Relaxed structures from a DFT study of Sb on B's site in BN (P63/mmc)

They can include metastable forms and reference structures, such as a clean host or a free molecule. Learned potentials proposed many of the starting structures, and made any amorphous part.

A periodic cell (B99N100Sb, charge -1, atomic moments summing to 0.4 μB), relaxed in r2SCAN+rVV10:
200
Lattice="12.5026 0 0 6.2513 10.8276 0 0 0 13.0573" pbc="T T T"
N 11.147 0.662 1.136
N 12.503 3.01 1.128
B 9.957 1.417 1.211
B 11.254 3.662 1.212
N 9.997 2.891 1.293
N 8.709 0.715 1.385
B 13.744 3.647 1.366
N 11.238 5.094 1.396
B 17.467 10.095 1.365
B 7.489 1.444 1.521
B 8.758 3.606 1.479
N 13.764 5.087 1.463
B 9.996 5.786 1.529
B 12.501 5.789 1.484
N 16.23 9.357 1.452
B 14.99 10.1 1.475
N 3.782 0.718 1.558
N 6.25 0.721 1.602
B 2.532 1.436 1.619
B 5.011 1.446 1.596
N 2.493 2.895 1.555
N 5.001 2.891 1.628
N 7.501 2.889 1.556
B 3.741 3.61 1.603
B 6.252 3.61 1.621
N 3.752 5.057 1.608
N 6.251 5.054 1.643
N 8.751 5.053 1.561
B 5.001 5.775 1.63
B 7.501 5.774 1.624
B 15.007 5.785 1.575
N 4.999 7.217 1.606
N 7.499 7.217 1.632
N 10.003 7.221 1.608
N 12.502 7.226 1.598
N 15 7.221 1.612
B 6.246 7.949 1.604
B 8.755 7.93 1.601
B 11.253 7.941 1.613
B 13.751 7.942 1.607
B 16.246 7.933 1.57
N 6.242 9.388 1.556
N 8.771 9.358 1.565
N 11.258 9.382 1.627
N 13.746 9.382 1.592
B 7.524 10.082 1.621
B 10.01 10.101 1.589
B 12.502 10.106 1.609
N 1.373 0.651 1.777
Sb 12.306 1.561 2.625
B 6.252 0.724 4.894
N 4.999 1.445 4.918
N 7.504 1.444 4.918
B 5.001 2.889 4.919
B 7.505 2.887 4.914
N 6.253 3.609 4.888
B 3.751 5.054 4.929
B 6.253 5.053 4.885
B 8.755 5.051 4.913
N 5.002 5.774 4.895
N 7.504 5.774 4.886
N 10.004 5.773 4.918
N 15.005 5.776 4.938
B 5.001 7.219 4.925
B 7.501 7.219 4.915
B 10.002 7.218 4.893
B 12.503 7.216 4.899
B 15.004 7.219 4.91
N 8.751 7.943 4.915
N 11.251 7.941 4.882
N 13.753 7.941 4.893
N 16.254 7.939 4.934
B 11.25 9.386 4.891
B 13.756 9.386 4.896
N 9.998 10.109 4.947
N 12.502 10.107 4.882
B 3.746 0.726 4.991
B 8.761 0.725 4.99
N 3.753 3.61 4.971
N 8.756 3.608 4.954
B 11.255 5.045 4.996
B 13.756 5.05 5.02
N 12.504 5.774 4.962
N 6.252 7.939 4.964
B 8.747 9.388 4.988
B 16.258 9.383 5.012
N 15.005 10.106 4.954
N 2.5 1.446 5.135
N 10.004 1.443 5.113
B 2.503 2.894 5.099
B 10.006 2.886 5.069
N 11.254 3.61 5.121
B 6.247 9.379 5.091
N 7.5 10.106 5.13
B 11.271 0.717 5.183
B 12.516 2.876 5.195
N 13.766 3.62 5.167
N 17.502 10.09 5.156
B 1.252 0.722 5.277
N 12.511 1.439 5.463
N 3.751 0.727 8.215
N 6.251 0.726 8.164
N 8.75 0.725 8.195
B 5.001 1.448 8.185
B 7.502 1.448 8.173
B 10.002 1.448 8.227
N 2.5 2.893 8.242
N 5 2.892 8.18
N 7.501 2.892 8.167
N 10.001 2.892 8.214
B 3.749 3.613 8.2
B 6.251 3.613 8.164
B 8.752 3.613 8.179
B 11.252 3.614 8.23
B 13.75 3.614 8.244
N 3.75 5.057 8.182
N 6.251 5.057 8.159
N 8.751 5.058 8.165
N 11.251 5.059 8.2
N 13.751 5.059 8.214
B 5 5.779 8.168
B 7.501 5.78 8.16
B 10.002 5.78 8.174
B 12.501 5.78 8.195
B 15.001 5.779 8.188
N 5 7.223 8.175
N 7.501 7.223 8.172
N 10.002 7.224 8.163
N 12.502 7.224 8.167
N 15.002 7.223 8.172
B 6.25 7.946 8.192
B 8.751 7.946 8.181
B 11.252 7.946 8.163
B 13.752 7.945 8.166
B 16.252 7.945 8.182
N 6.251 9.388 8.233
N 8.752 9.389 8.212
N 11.252 9.389 8.164
N 13.752 9.388 8.164
N 16.252 9.387 8.205
B 7.501 10.111 8.248
B 10.001 10.111 8.199
B 12.502 10.11 8.162
B 15.003 10.11 8.188
B 17.502 10.112 8.236
N 1.251 0.726 8.283
N 11.25 0.725 8.268
B 2.499 1.448 8.252
B 12.5 1.449 8.268
N 12.501 2.894 8.272
B 8.753 0.725 11.347
N 9.999 1.446 11.321
N 12.503 1.444 11.347
B 10.002 2.889 11.332
N 8.749 3.612 11.347
N 11.249 3.612 11.326
B 1.244 0.727 11.412
B 3.748 0.725 11.434
B 6.25 0.724 11.399
B 11.255 0.725 11.371
N 2.499 1.446 11.425
N 5 1.446 11.418
N 7.499 1.446 11.363
B 2.498 2.889 11.403
B 5 2.889 11.416
B 7.501 2.889 11.374
B 12.502 2.885 11.376
N 3.751 3.611 11.41
N 6.25 3.611 11.404
N 13.754 3.612 11.362
B 3.75 5.054 11.406
B 6.25 5.054 11.412
B 8.75 5.054 11.377
B 11.251 5.053 11.355
B 13.752 5.052 11.375
N 5 5.776 11.412
N 7.5 5.776 11.407
N 9.999 5.777 11.37
N 12.501 5.776 11.369
N 15.003 5.776 11.388
B 5 7.22 11.405
B 7.5 7.22 11.419
B 10 7.22 11.405
B 12.501 7.219 11.393
B 15.003 7.219 11.39
N 6.25 7.941 11.411
N 8.75 7.942 11.424
N 11.251 7.942 11.41
N 13.752 7.941 11.392
N 16.252 7.941 11.384
B 6.25 9.387 11.402
B 8.749 9.387 11.435
B 11.251 9.386 11.421
B 13.753 9.386 11.388
B 16.255 9.386 11.368
N 7.5 10.107 11.425
N 10.001 10.107 11.433
N 12.502 10.107 11.404
N 15.002 10.107 11.359
N 17.503 10.105 11.357

A periodic cell (B99N100Sb, charge +1, atomic moments summing to 0.7 μB), relaxed in r2SCAN+rVV10:
200
Lattice="12.5026 0 0 6.2513 10.8276 0 0 0 13.0573" pbc="T T T"
Sb 12.612 1.517 0.679
N 11.089 0.633 1.483
B 9.928 1.441 1.649
B 17.461 10.051 1.649
N 6.251 0.723 1.73
B 7.48 1.451 1.729
N 5.001 2.892 1.724
N 7.495 2.893 1.678
N 9.997 2.896 1.657
B 6.248 3.616 1.683
B 8.739 3.619 1.672
N 3.751 5.058 1.736
N 6.247 5.056 1.661
N 8.745 5.059 1.686
B 5.001 5.776 1.691
B 7.494 5.775 1.673
B 9.984 5.795 1.74
N 4.998 7.217 1.69
N 7.498 7.216 1.684
N 10.002 7.223 1.716
B 6.249 7.932 1.673
B 8.756 7.92 1.731
B 11.251 7.944 1.734
B 13.75 7.945 1.748
B 16.245 7.925 1.74
N 6.252 9.382 1.652
N 11.258 9.382 1.738
N 13.744 9.383 1.733
B 12.501 10.107 1.735
N 8.708 0.719 1.76
B 5.023 1.451 1.771
N 2.5 2.892 1.815
B 3.757 3.618 1.755
B 11.214 3.68 1.8
N 11.231 5.1 1.824
B 12.499 5.801 1.827
B 15.015 5.797 1.792
N 12.5 7.23 1.753
N 15 7.224 1.75
N 8.778 9.349 1.805
N 16.226 9.356 1.765
B 7.54 10.044 1.785
B 10.019 10.096 1.806
B 14.984 10.099 1.753
N 1.384 0.641 1.85
N 3.797 0.716 1.855
B 2.576 1.435 1.88
N 12.495 3.051 1.864
B 13.78 3.684 1.893
N 13.767 5.102 1.879
B 1.25 0.722 4.937
B 8.752 0.722 4.93
B 11.254 0.722 4.92
N 2.502 1.444 4.948
N 7.502 1.444 4.939
N 10.003 1.444 4.915
N 12.503 1.444 4.936
B 7.502 2.888 4.938
B 10.002 2.887 4.93
B 12.503 2.886 4.939
N 6.252 3.609 4.942
N 8.753 3.609 4.931
N 11.253 3.609 4.937
B 6.252 5.053 4.941
B 8.752 5.053 4.943
N 5.002 5.775 4.943
N 7.502 5.775 4.938
B 5.002 7.218 4.939
B 7.503 7.218 4.942
N 6.252 7.94 4.93
N 16.254 7.94 4.941
B 6.252 9.383 4.928
B 16.254 9.384 4.931
N 7.502 10.105 4.933
N 15.004 10.106 4.936
N 17.505 10.106 4.915
B 3.753 0.722 4.961
B 6.253 0.722 4.955
N 5.002 1.444 4.959
B 2.502 2.888 4.957
B 5.003 2.888 4.955
N 3.752 3.609 4.956
N 13.754 3.609 4.951
B 3.752 5.053 4.957
B 11.253 5.053 4.957
B 13.754 5.054 4.967
N 10.003 5.775 4.954
N 12.503 5.775 4.968
N 15.004 5.775 4.964
B 10.003 7.218 4.962
B 12.504 7.219 4.97
B 15.004 7.219 4.959
N 8.753 7.94 4.952
N 11.253 7.94 4.967
N 13.754 7.94 4.962
B 8.753 9.383 4.953
B 11.254 9.384 4.967
B 13.754 9.384 4.955
N 10.003 10.105 4.962
N 12.504 10.106 4.958
N 1.251 0.718 8.106
N 8.75 0.719 8.137
N 11.251 0.718 8.092
B 2.503 1.44 8.121
B 9.999 1.44 8.108
B 12.502 1.44 8.086
N 2.502 2.884 8.128
N 10.001 2.884 8.124
N 12.503 2.886 8.104
B 11.25 3.608 8.118
B 13.755 3.608 8.118
N 13.754 5.05 8.149
N 6.251 9.379 8.123
N 16.252 9.38 8.135
B 7.502 10.099 8.119
B 15.002 10.102 8.147
B 17.502 10.099 8.107
N 3.752 0.718 8.156
N 6.251 0.718 8.182
B 5.002 1.441 8.17
B 7.499 1.44 8.161
N 5.001 2.884 8.174
N 7.501 2.884 8.17
B 3.753 3.607 8.155
B 6.251 3.606 8.177
B 8.75 3.606 8.154
N 6.253 5.05 8.183
N 8.753 5.049 8.177
N 3.752 5.05 8.168
N 11.253 5.051 8.154
B 5.003 5.771 8.173
B 7.502 5.771 8.18
B 10.002 5.772 8.174
B 12.503 5.772 8.162
B 15.005 5.772 8.162
N 5.002 7.215 8.164
N 7.503 7.215 8.175
N 10.004 7.215 8.192
N 12.504 7.215 8.19
N 15.004 7.215 8.173
B 6.252 7.934 8.152
B 8.753 7.935 8.174
B 11.253 7.937 8.193
B 13.753 7.937 8.18
B 16.254 7.936 8.156
N 8.752 9.379 8.156
N 11.252 9.38 8.194
N 13.752 9.381 8.179
B 10.002 10.101 8.167
B 12.502 10.102 8.185
N 12.499 1.442 11.008
B 1.272 0.708 11.113
B 11.228 0.708 11.108
B 12.502 2.913 11.111
N 10.001 1.443 11.243
N 13.752 3.61 11.249
N 17.502 10.105 11.241
N 2.5 1.442 11.252
B 2.507 2.891 11.282
B 9.996 2.89 11.282
N 11.254 3.61 11.255
B 6.251 9.377 11.281
N 7.503 10.107 11.256
B 3.757 0.719 11.374
B 8.746 0.72 11.363
N 4.999 1.444 11.442
N 7.503 1.443 11.436
B 5.002 2.887 11.432
B 7.501 2.887 11.43
N 3.748 3.608 11.398
N 8.755 3.608 11.397
B 3.751 5.054 11.43
B 8.753 5.054 11.434
B 11.253 5.06 11.374
B 13.754 5.06 11.37
N 10.004 5.774 11.444
N 12.503 5.774 11.416
N 15.002 5.774 11.437
B 5 7.218 11.426
B 7.503 7.218 11.434
N 6.252 7.943 11.395
N 8.752 7.942 11.445
N 16.254 7.942 11.431
B 8.758 9.381 11.377
B 16.248 9.381 11.36
N 10.001 10.107 11.42
N 15.004 10.107 11.405
B 6.252 0.721 11.459
N 6.252 3.609 11.457
B 6.252 5.053 11.455
N 5.001 5.775 11.454
N 7.503 5.775 11.459
B 10.004 7.22 11.465
B 12.503 7.221 11.466
B 15.003 7.219 11.454
N 11.253 7.941 11.483
N 13.753 7.941 11.475
B 11.254 9.384 11.469
B 13.752 9.384 11.461
N 12.503 10.106 11.478

A periodic cell (B47N48Sb, charge -1, atomic moments summing to 0.4 μB), relaxed in r2SCAN+rVV10:
96
Lattice="3.7508 -6.4965 6.5286 -7.5016 0 6.5286 -5.001 -8.662 0" pbc="T T T"
N -3.633 -8.009 1.107
B -1.292 -0.734 1.193
N 0.002 -1.449 1.28
N -2.502 -5.785 1.546
N -3.749 -3.585 1.531
N -1.248 -3.609 1.538
B -2.503 -2.889 1.475
B 0.001 -2.879 1.484
B -1.259 -5.059 1.59
B -3.748 -5.022 1.601
N -5.009 -5.63 1.758
Sb -4.956 -7.459 2.604
N 1.247 -5.048 4.807
B -4.997 -1.445 4.831
B -3.751 -12.268 4.875
N -5.001 -11.544 4.932
N -2.502 -11.544 4.888
N -8.749 -9.383 4.888
N -1.253 -9.38 4.931
B -8.751 -7.936 4.929
N -0.002 -7.215 4.864
B 0 -5.77 4.862
N -1.251 -5.049 4.927
B -6.251 -3.615 4.919
B -1.25 -3.606 4.925
N -5 -2.893 4.887
N -2.501 -2.887 4.932
B -7.497 -10.102 4.97
B -2.507 -10.1 4.973
B -1.251 -7.934 4.984
B -7.507 -5.777 5.027
B -3.751 -3.612 4.965
B -5.003 -10.102 5.055
N -6.255 -9.385 5.104
N -3.753 -9.378 5.099
N -7.513 -7.214 5.083
B -2.494 -5.772 5.074
N -6.25 -5.055 5.07
N -3.751 -5.052 5.109
B -6.246 -7.925 5.153
B -3.751 -7.921 5.197
N -2.484 -7.21 5.156
B -5.002 -5.772 5.242
N -5.004 -7.207 5.439
N -2.605 -14.485 7.642
B -11.199 -9.415 7.739
B -3.779 -13.738 7.886
N 1.227 -7.962 7.896
B -9.968 -7.248 7.914
N -9.969 -10.145 7.953
B -0.01 -7.221 8.009
N -0.04 -5.778 7.995
N -3.756 -12.281 8.097
N -2.52 -10.069 8.133
B -8.736 -9.395 8.064
B -1.256 -9.371 8.119
N -8.714 -7.95 8.051
N -1.257 -7.932 8.145
B -1.265 -5.053 8.14
N -6.251 -3.607 8.13
B -4.989 -2.903 8.103
N -6.254 -12.271 8.172
B -7.499 -11.554 8.193
B -4.995 -11.557 8.168
B -2.517 -11.512 8.159
N -7.493 -10.113 8.191
N -5.005 -10.108 8.229
B -6.249 -9.383 8.235
B -3.764 -9.368 8.206
B -7.488 -7.22 8.184
B -2.505 -7.215 8.215
N -7.502 -5.774 8.187
N -2.508 -5.775 8.224
B -3.754 -5.058 8.249
B -6.258 -5.047 8.215
N -3.745 -3.621 8.204
N -6.244 -7.939 8.27
N -3.755 -7.93 8.264
B -5.001 -7.211 8.27
N -5.008 -5.768 8.273
B -7.503 -14.435 11.345
N -8.752 -13.713 11.307
B -6.253 -7.939 11.343
B -3.749 -7.942 11.313
N -5.002 -7.221 11.302
N -2.497 -7.223 11.304
B -4.999 -5.772 11.34
N -6.248 -13.713 11.36
B -8.754 -12.274 11.372
B -6.253 -12.272 11.389
N -7.503 -11.547 11.38
N -5 -11.549 11.432
B -7.506 -10.104 11.398
B -5.002 -10.108 11.379
N -6.252 -9.384 11.36
N -3.749 -9.39 11.355

A periodic cell (B47N48Sb, charge +2), relaxed in HSE06:
96
Lattice="3.7508 -6.4965 6.5286 -7.5016 0 6.5286 -5.001 -8.662 0" pbc="T T T"
N -3.541 -8.061 1.388
B -3.692 -9.476 1.576
B -2.39 -7.223 1.582
N -2.494 -5.775 1.578
B -3.705 -4.973 1.61
N 0.003 -1.449 1.568
B -1.298 -0.802 1.595
B -1.234 -5.052 1.657
N -1.245 -3.612 1.702
B 0.006 -2.901 1.652
N -3.742 -3.576 1.802
B -2.492 -2.892 1.793
N -2.525 -1.467 1.797
B -3.764 -12.264 4.819
N -2.502 -11.543 4.807
B -2.507 -10.084 4.849
N 1.243 -5.055 4.81
N -4.998 -11.551 4.877
B -7.493 -10.111 4.921
B -5.001 -10.103 4.893
N -8.746 -9.386 4.901
N -6.247 -9.384 4.909
N -3.752 -9.38 4.881
N -1.252 -9.381 4.877
B -8.728 -7.95 4.862
B -6.245 -7.942 4.907
B -3.754 -7.935 4.909
B -1.259 -7.936 4.896
N -7.496 -7.219 4.884
N -5.001 -7.217 4.905
N -2.503 -7.217 4.914
N -0.003 -7.219 4.883
B -7.497 -5.776 4.885
B -5.002 -5.775 4.922
B -2.506 -5.775 4.926
B -0.022 -5.781 4.861
N -6.253 -5.052 4.904
N -3.752 -5.054 4.935
N -1.254 -5.054 4.908
B -6.249 -3.613 4.901
B -3.746 -3.614 4.935
B -1.253 -3.611 4.909
N -4.999 -2.891 4.92
N -2.497 -2.89 4.937
B -4.982 -1.459 4.879
Sb -1.244 -13.715 7.098
N -2.714 -14.556 7.888
N -1.253 -12.033 7.912
B -3.858 -13.714 8.098
N -3.76 -12.266 8.073
B -2.555 -11.457 8.104
N -6.256 -12.271 8.198
B -7.498 -11.553 8.209
B -5.015 -11.54 8.157
N -9.962 -10.152 8.247
N -7.486 -10.115 8.21
N -5.004 -10.103 8.189
B -8.721 -9.401 8.235
B -6.245 -9.382 8.199
B -3.775 -9.354 8.237
N -8.691 -7.952 8.249
N -6.233 -7.941 8.207
N -3.759 -7.924 8.233
B -7.462 -7.216 8.222
B -5 -7.21 8.207
N -7.495 -5.775 8.194
N -5.006 -5.771 8.218
B -6.252 -5.053 8.197
B -3.759 -5.06 8.216
B -1.287 -5.046 8.247
N -6.248 -3.615 8.196
N -3.741 -3.625 8.236
B -4.985 -2.921 8.227
N -2.527 -10.056 8.272
B -1.258 -9.362 8.305
N -1.264 -7.933 8.297
B -2.512 -7.214 8.258
B -0.023 -7.223 8.304
N -2.519 -5.776 8.26
N -0.057 -5.777 8.275
B -7.437 -14.474 11.309
N -6.243 -13.717 11.344
B -6.239 -12.265 11.344
B -8.753 -12.2 11.3
N -7.5 -11.544 11.335
N -5.006 -7.222 11.34
B -5.064 -5.81 11.304
N -5.003 -11.55 11.391
B -7.503 -10.088 11.373
B -5.002 -10.105 11.395
N -6.253 -9.383 11.396
N -3.752 -9.382 11.405
B -3.751 -7.954 11.354
B -6.269 -7.948 11.377
N -2.494 -7.224 11.356
N -8.751 -13.715 11.52

A periodic cell (B47N48Sb, charge +1, net moment 1 μB), relaxed in HSE06:
96
Lattice="3.7508 -6.4965 6.5286 -7.5016 0 6.5286 -5.001 -8.662 0" pbc="T T T"
Sb -4.914 -7.162 0.707
B 0.001 -2.897 1.639
N 0.003 -1.449 1.632
B -1.291 -0.778 1.644
B -3.7 -9.461 1.736
B -1.244 -5.053 1.696
N -1.251 -3.612 1.693
N -3.589 -8.04 1.806
B -2.407 -7.234 1.82
N -2.499 -5.778 1.767
N -5.012 -5.595 1.832
N -3.746 -3.566 1.847
B -2.496 -2.884 1.778
N -2.529 -1.461 1.754
B -3.722 -4.981 1.856
B -3.756 -12.271 4.782
N -2.499 -11.55 4.763
B -8.744 -7.944 4.847
N 1.249 -5.056 4.752
N -4.997 -11.552 4.872
B -7.497 -10.107 4.916
B -5 -10.106 4.899
B -2.502 -10.1 4.854
N -8.75 -9.384 4.888
N -6.248 -9.384 4.912
N -3.749 -9.385 4.902
N -1.251 -9.384 4.886
B -6.249 -7.94 4.917
B -3.754 -7.939 4.925
B -1.254 -7.939 4.909
N -7.502 -7.218 4.89
N -5.001 -7.218 4.936
N -2.501 -7.218 4.932
N -0.001 -7.219 4.882
B -7.502 -5.775 4.89
B -5.002 -5.776 4.932
B -2.501 -5.774 4.937
B -0.007 -5.778 4.852
N -6.254 -5.051 4.916
N -3.751 -5.052 4.943
N -1.248 -5.053 4.913
B -6.252 -3.609 4.904
B -3.749 -3.609 4.939
B -1.249 -3.61 4.908
N -5.002 -2.886 4.921
N -2.497 -2.887 4.934
B -4.994 -1.448 4.863
N -2.674 -14.529 8.032
N -6.257 -12.271 8.126
B -7.5 -11.555 8.123
B -5.012 -11.542 8.14
N -5.005 -10.102 8.149
B -6.248 -9.384 8.143
N -6.238 -7.943 8.139
N -3.763 -7.924 8.142
B -5.005 -7.21 8.113
N -5.012 -5.773 8.102
N -2.521 -5.775 8.133
B -6.258 -5.054 8.125
B -3.763 -5.059 8.103
N -6.254 -3.616 8.138
N -3.745 -3.623 8.118
B -3.836 -13.716 8.155
N -3.759 -12.263 8.154
N -9.964 -10.155 8.25
N -7.49 -10.116 8.153
B -8.725 -9.403 8.238
B -3.775 -9.354 8.194
N -1.269 -7.929 8.23
B -7.467 -7.217 8.201
B -2.516 -7.212 8.162
B -0.025 -7.219 8.248
N -7.502 -5.776 8.169
N -0.057 -5.776 8.227
B -1.286 -5.048 8.162
B -4.99 -2.921 8.159
B -2.546 -11.47 8.291
N -2.529 -10.052 8.298
B -1.262 -9.358 8.312
N -8.69 -7.956 8.299
N -8.755 -13.719 11.076
B -7.48 -14.453 11.169
B -8.754 -12.247 11.165
B -5.027 -5.791 11.162
N -6.252 -13.717 11.287
B -6.248 -12.269 11.302
N -7.504 -11.55 11.282
B -3.753 -7.947 11.311
N -5.004 -7.22 11.278
N -2.499 -7.219 11.297
N -5.006 -11.55 11.387
B -7.505 -10.1 11.369
B -5.003 -10.106 11.393
N -6.254 -9.385 11.398
N -3.753 -9.381 11.398
B -6.259 -7.944 11.367

A periodic cell (B47N48Sb), relaxed in HSE06:
96
Lattice="3.7508 -6.4965 6.5286 -7.5016 0 6.5286 -5.001 -8.662 0" pbc="T T T"
Sb -4.974 -7.214 0.808
B -1.251 -5.055 1.683
N -1.25 -3.61 1.688
B 0.001 -2.886 1.664
B -3.694 -9.435 1.844
N -2.499 -5.78 1.784
N -3.745 -3.577 1.816
B -2.501 -2.888 1.761
N -2.526 -1.465 1.789
N 0.005 -1.443 1.754
B -1.291 -0.756 1.844
N -6.388 -8.011 1.903
B -2.429 -7.243 1.865
N -5.009 -5.621 1.942
B -3.742 -5 1.881
N -3.606 -8.026 1.953
N -2.495 -11.556 4.737
N 1.258 -5.055 4.723
B -3.75 -12.273 4.773
B 0.005 -5.775 4.84
N -4.996 -11.553 4.882
B -7.502 -10.105 4.929
B -4.998 -10.107 4.919
B -2.498 -10.111 4.853
N -8.755 -9.382 4.889
N -6.25 -9.386 4.94
N -3.746 -9.389 4.922
N -1.249 -9.387 4.875
B -8.757 -7.939 4.855
B -6.25 -7.939 4.934
B -3.752 -7.941 4.935
B -1.249 -7.941 4.905
N -7.508 -7.218 4.918
N -2.497 -7.22 4.939
N 0.004 -7.218 4.866
B -7.505 -5.775 4.91
B -5.002 -5.778 4.94
B -2.498 -5.776 4.939
N -6.255 -5.051 4.934
N -3.749 -5.052 4.947
N -1.244 -5.055 4.91
B -6.253 -3.608 4.906
B -3.751 -3.608 4.938
B -1.247 -3.611 4.913
N -5.003 -2.882 4.913
N -2.498 -2.887 4.938
B -5.004 -1.44 4.851
N -5.001 -7.219 4.964
N -5.012 -5.77 8.036
N -2.516 -5.778 8.05
B -3.759 -5.058 8.036
N -3.741 -3.621 8.047
N -6.251 -12.274 8.104
B -7.495 -11.554 8.082
N -7.488 -10.113 8.122
N -4.999 -10.104 8.139
B -6.244 -9.386 8.116
N -6.235 -7.943 8.104
N -3.758 -7.925 8.097
B -5.001 -7.209 8.064
B -2.507 -7.215 8.106
N -7.502 -5.776 8.141
B -1.279 -5.054 8.129
B -6.259 -5.05 8.084
N -6.251 -3.61 8.118
B -4.985 -2.912 8.131
B -5.002 -11.548 8.161
B -8.727 -9.398 8.225
B -3.765 -9.357 8.177
N -1.261 -7.935 8.189
B -7.471 -7.22 8.17
B -3.816 -13.729 8.347
N -3.755 -12.269 8.264
N -9.964 -10.151 8.262
N -2.526 -10.059 8.304
B -1.258 -9.367 8.283
N -8.694 -7.952 8.289
B -0.018 -7.22 8.255
N -0.052 -5.777 8.259
B -2.522 -11.486 8.378
N -8.752 -13.715 10.898
B -7.506 -14.435 11.105
B -8.752 -12.275 11.104
B -4.998 -5.774 11.094
N -4.999 -7.213 11.242
N -6.26 -13.715 11.265
B -6.253 -12.271 11.296
N -7.506 -11.554 11.251
B -6.25 -7.938 11.35
B -3.752 -7.94 11.289
N -2.503 -7.212 11.257
N -5.006 -11.549 11.396
B -7.503 -10.108 11.356
B -5.004 -10.105 11.393
N -6.253 -9.383 11.385
N -3.753 -9.38 11.393

A periodic cell (B47N48Sb, charge -1, net moment 1 μB), relaxed in HSE06:
96
Lattice="3.7508 -6.4965 6.5286 -7.5016 0 6.5286 -5.001 -8.662 0" pbc="T T T"
B -3.76 -5.015 1.385
B -1.287 -0.732 1.373
N -2.505 -5.772 1.547
N -3.747 -3.581 1.478
B -2.502 -2.885 1.52
N -2.523 -1.46 1.463
N -0.006 -1.442 1.536
B -3.716 -9.419 1.587
B -2.453 -7.232 1.597
B -1.259 -5.055 1.602
N -1.251 -3.609 1.574
B -0.003 -2.879 1.593
N -3.616 -8.019 1.685
Sb -5.142 -7.138 2.594
B -3.752 -12.27 4.842
N -2.505 -11.543 4.826
N 1.248 -5.051 4.813
N -5.002 -11.549 4.895
B -2.507 -10.101 4.906
N -8.75 -9.384 4.947
N -1.253 -9.381 4.879
B -1.256 -7.938 4.926
N -0.005 -7.218 4.854
B -0.001 -5.773 4.856
N -1.25 -5.053 4.913
B -1.251 -3.609 4.917
B -5 -1.444 4.918
B -7.498 -10.107 4.994
B -5.007 -10.11 5.015
N -3.755 -9.38 5.037
B -8.745 -7.938 4.962
B -7.496 -5.778 5.018
B -2.498 -5.769 5.038
B -6.248 -3.617 4.967
B -3.748 -3.613 5.003
N -4.999 -2.888 4.953
N -2.5 -2.888 4.952
N -6.252 -9.397 5.093
B -6.229 -7.944 5.128
N -7.497 -7.22 5.053
N -2.502 -7.217 5.064
B -4.986 -5.793 5.142
N -6.246 -5.056 5.061
N -3.739 -5.046 5.111
B -3.75 -7.942 5.212
N -4.99 -7.226 5.421
N -2.621 -14.495 7.699
N -1.258 -12.136 7.705
B -3.804 -13.738 7.795
B -2.505 -11.49 7.812
N -3.755 -12.267 7.895
N -2.521 -10.061 8.001
B -1.256 -9.37 8.045
B -0.016 -7.22 8.025
N -0.05 -5.779 7.964
N -6.25 -12.274 8.129
B -4.993 -11.555 8.069
N -9.971 -10.142 8.105
B -8.732 -9.396 8.144
B -3.759 -9.366 8.143
N -8.705 -7.951 8.121
N -1.262 -7.933 8.127
B -1.272 -5.055 8.102
B -7.495 -11.557 8.176
N -7.487 -10.116 8.187
N -4.997 -10.109 8.162
B -6.241 -9.388 8.203
N -6.238 -7.945 8.243
N -3.755 -7.931 8.243
B -7.478 -7.22 8.184
B -5 -7.212 8.244
B -2.506 -7.215 8.196
N -7.502 -5.776 8.196
N -2.513 -5.776 8.204
B -6.257 -5.05 8.216
B -3.757 -5.058 8.226
N -6.252 -3.61 8.178
N -3.742 -3.621 8.194
B -4.99 -2.907 8.158
N -5.008 -5.771 8.257
N -8.75 -13.713 11.338
B -7.502 -14.433 11.392
N -6.247 -13.713 11.418
B -8.754 -12.272 11.37
B -6.249 -12.271 11.403
N -4.996 -11.551 11.44
N -7.5 -11.548 11.354
B -7.503 -10.106 11.37
B -4.999 -10.108 11.407
N -6.251 -9.383 11.367
N -3.748 -9.388 11.421
B -6.252 -7.939 11.362
B -3.749 -7.942 11.39
N -5 -7.221 11.352
N -2.5 -7.218 11.405
B -4.998 -5.773 11.367
